Relaxed structures: WMoO6

One point defect at a time was put into WMoO6: O vacancy (next to 1 Mo); Mo vacancy; W vacancy. The perfect cell has 32 atoms. Its lattice was held, and the atoms relaxed.

WMoO6 (P4mm), relaxed in PBEsol (Quantum ESPRESSO):
{"group": "P4mm", "cell": {"a": 5.285, "c": 3.974}, "sites": [["Mo", "1b", 0.5, 0.5, 0.9249], ["O", "1a", 0, 0, 0.5103], ["O", "1b", 0.5, 0.5, 0.4938], ["O", "4d", 0.2504, 0.2504, 0.0002], ["W", "1a", 0, 0, 0.0703]]}

A neutral O vacancy (next to 1 Mo) in WMoO6 (P4mm), 32-atom cell, spin-polarized, relaxed in PBEsol (Quantum ESPRESSO):
{"group": "I4mm", "cell": {"a": 10.57, "c": 7.947}, "sites": [["Mo", "2a", 0, 0, 0.2692], ["Mo", "2a", 0, 0, 0.7264], ["Mo", "4b", 0, 0.5, 0.206], ["O", "2a", 0, 0, 0.4985], ["O", "4b", 0, 0.5, 0.4906], ["O", "8c", 0.1222, 0.1222, 0.7734], ["O", "8c", 0.1233, 0.1233, 0.236], ["O", "8c", 0.2405, 0.2405, 0.5015], ["O", "16e", 0.1253, 0.3742, 0.7438], ["W", "8c", 0.2497, 0.2497, 0.2805]]}
